Relaxed structures: HfZrTiSe6

In HfZrTiSe6, one Hf atom in 4 was replaced by Sc or Nb. All runs used one cell of 36 atoms, in which the atoms and the lattice relaxed.

HfZrTiSe6 (P3m1), relaxed in PBE+D3(BJ) (VASP):
{"group": "P3m1", "cell": {"a": 3.651, "c": 17.89}, "sites": [["Hf", "1a", 0, 0, 0.0031], ["Se", "1b", "1/3", "2/3", 0.2507], ["Se", "1b", "1/3", "2/3", 0.5715], ["Se", "1b", "1/3", "2/3", 0.913], ["Se", "1c", "2/3", "1/3", 0.0933], ["Se", "1c", "2/3", "1/3", 0.4166], ["Se", "1c", "2/3", "1/3", 0.7548], ["Ti", "1a", 0, 0, 0.3336], ["Zr", "1a", 0, 0, 0.6632]]}

Sc substituting for Hf in HfZrTiSe6 (P3m1), 1 in 4, relaxed in PBE+D3(BJ) (VASP):
{"group": "P3m1", "cell": {"a": 7.299, "c": 17.844}, "sites": [["Hf", "3d", 0, 0.5, 0.9968], ["Sc", "1a", 0, 0, 0.9967], ["Se", "1b", "1/3", "2/3", 0.2447], ["Se", "1b", "1/3", "2/3", 0.5836], ["Se", "1b", "1/3", "2/3", 0.9057], ["Se", "1c", "2/3", "1/3", 0.0876], ["Se", "1c", "2/3", "1/3", 0.4285], ["Se", "1c", "2/3", "1/3", 0.7499], ["Se", "3d", 0.1666, 0.3332, 0.7499], ["Se", "3d", 0.1667, 0.3333, 0.4285], ["Se", "3d", 0.1679, 0.3357, 0.0868], ["Se", "3d", 0.3332, 0.1666, 0.2447], ["Se", "3d", "1/3", "1/6", 0.5836], ["Se", "3d", 0.3359, 0.1679, 0.9065], ["Ti", "1a", 0, 0, 0.6669], ["Ti", "3d", 0.5, 0.0001, 0.667], ["Zr", "1a", 0, 0, 0.3364], ["Zr", "3d", 0.0001, 0.5, 0.3363]]}

Nb substituting for Hf in HfZrTiSe6 (P3m1), 1 in 4, relaxed in PBE+D3(BJ) (VASP):
{"group": "P3m1", "cell": {"a": 7.242, "c": 17.9}, "sites": [["Hf", "3d", 0.0002, 0.5001, 0.997], ["Nb", "1a", 0, 0, 0.9965], ["Se", "1b", "1/3", "2/3", 0.2435], ["Se", "1b", "1/3", "2/3", 0.5836], ["Se", "1b", "1/3", "2/3", 0.9061], ["Se", "1c", "2/3", "1/3", 0.0877], ["Se", "1c", "2/3", "1/3", 0.4284], ["Se", "1c", "2/3", "1/3", 0.7509], ["Se", "3d", 0.1639, 0.3277, 0.0873], ["Se", "3d", 0.1663, 0.3326, 0.7506], ["Se", "3d", 0.1669, 0.3338, 0.4286], ["Se", "3d", 0.3279, 0.164, 0.9064], ["Se", "3d", 0.3328, 0.1664, 0.2439], ["Se", "3d", 0.3338, 0.1669, 0.5833], ["Ti", "1a", 0, 0, 0.6664], ["Ti", "3d", 0, 0.5, 0.6671], ["Zr", "1a", 0, 0, 0.3366], ["Zr", "3d", 0, 0.5, 0.3361]]}
